PbGeSi2N4O2 (P1)

PbGeSi2N4O2 was built from GeSiN2O (Cc; itself made from Si2N2O by substitution) by replacing 50% of the Ge by Ti in an ordered pattern, then replacing Ti by Pb.

We optimised the atoms and lattice with plane-wave PBE in VASP. We then ran the hybrid HSE06 (VASP) on the result. For comparison we relaxed it with the machine-learned potential MACE-MPA-0.

Computing times, on virtual CPUs of a shared server
Method | k-points | One run
PBE (VASP) | 6×6×5 | 2.8 min on 2 CPUs
LAK (VASP) | 6×6×5 | 3.9 min on 4 CPUs
HSE06 (VASP) | 3×3×3 | 4.6 min on 2 CPUs
MACE-MPA-0 | n/a | 1.3 s on 1 CPU
One run is the wall time to compute the 10-atom cell from scratch, at fixed geometry with those k-points, plus any analysis of its bands, orbitals and charges, which differs between methods.

Spin-orbit coupling is left out of the properties listed below, though the crystal holds Pb.

The crystal is triclinic, P1 (No. 1), with a = 5.176 Å, b = 5.577 Å, c = 5.586 Å, α = 63.2°, β = 88.1°, γ = 88.4°. Its sites are N (0.405, 0.292, 0.078), (0.824, 0.647, 0.888), (0.904, 0.127, 0.315), (0.369, 0.994, 0.625); O (0.823, 0.186, 0.806), (0.283, 0.747, 0.316); Si (0.734, 0.311, 0.013), (0.234, 0.034, 0.327); Pb (0.217, 0.671, 0.989); Ge (0.721, 0.991, 0.643).

Band gap (eV): PBE gives 1.57, HSE06 gives 2.92
Formation energy (eV/atom): PBE gives −0.770, MACE-MPA-0 gives −0.873
Volume per atom (Å³): PBE gives 14.38, MACE-MPA-0 gives 14.47
Bulk modulus (GPa): MACE-MPA-0 gives 80
Harmonic-mean electron mass (m_e): PBE gives 0.592
Harmonic-mean hole mass (m_e): PBE gives 2.25

In PBE the gap is indirect; the valence edge is mainly N p and O p.

At 0 K, MACE-MPA-0 finds no imaginary vibration in a supercell of 80 atoms.